Sc4Nb4SnGe3 (I4mm)

This crystal was built from ScNbGe (P4/nmm) by replacing 25% of the Ge by Sn in an ordered pattern.

We optimised the atoms and lattice with plane-wave r2SCAN, keeping the symmetry. For comparison we relaxed it with the hybrid HISS+SOC, PBEsol and the machine-learned potential PET-OMAD-S.

Computing times, on virtual CPUs of a shared AMD EPYC server
Method | k-points | One run
r2SCAN | 6×6×6 | 1.9 min on 1 CPU
PBEsol | 6×6×6 | 62 s on 1 CPU
r2SCAN+rVV10 | 6×6×6 | 56 s on 1 CPU
HISS+SOC | 6×6×6 | 14 min on 16 CPUs
PET-OMAD-S | n/a | under 1 s on 1 CPU
PBEsol+DMFT (w2dynamics) | 6×6×6 | not given
One run is the wall time to compute the 12-atom cell from scratch, at fixed geometry with those k-points, plus any analysis of its bands, orbitals and charges, which differs between methods. DMFT's k-points and times are for primitive cells, which can have fewer atoms, and one run covers its bands and all the iterations of its loop.

HISS+SOC tends to make a metal's bands too wide and its moments too large, so a GGA is often nearer to measurement. HISS is a doubly range-separated hybrid on PBE, with exact exchange only at middle range. The density of states is a broadened average over interpolated bands, and can be 20% or more from the value at the Fermi level itself.

Method | Formation energy (eV/atom) | Volume per atom (Å³) | Density of states within 0.4 eV of E_F (states/eV per atom)
r2SCAN | −0.654 | 19.66 | 0.73
HISS+SOC | n/a | 19.47 | 0.62
PBEsol | −0.625 | 19.11 | 0.78
PET-OMAD-S | −0.628 | 19.19 | n/a

It has no band gap in r2SCAN, and the states at the Fermi level are mainly Sc d and Nb d. It has none in HISS+SOC either. Dynamical mean-field theory (PBEsol+DMFT in w2dynamics; U = 3 eV and J = 0.48 eV on Nb d) describes the paramagnet at 600 K. Such results depend on U and J. The paramagnet is a Fermi liquid. It has a mass enhancement of 1.0 and no large unscreened d moment.

At 0 K, r2SCAN finds no imaginary vibration at the zone centre, though PBEsol finds it unstable against strain.

data_Sc4Nb4SnGe3
_symmetry_space_group_name_H-M 'I4mm'
_symmetry_Int_Tables_number 107
_cell_length_a 5.604
_cell_length_b 5.604
_cell_length_c 15.023
_cell_angle_alpha 90
_cell_angle_beta 90
_cell_angle_gamma 90
loop_
_atom_site_label
_atom_site_fract_x
_atom_site_fract_y
_atom_site_fract_z
Sc1 0 0 0.9198
Sc2 0 0 0.4257
Sc3 0 0.5 0.073
Sn1 0 0 0.1132
Ge1 0 0 0.6195
Ge2 0 0.5 0.3831
Nb1 0.2522 0.2522 0.2524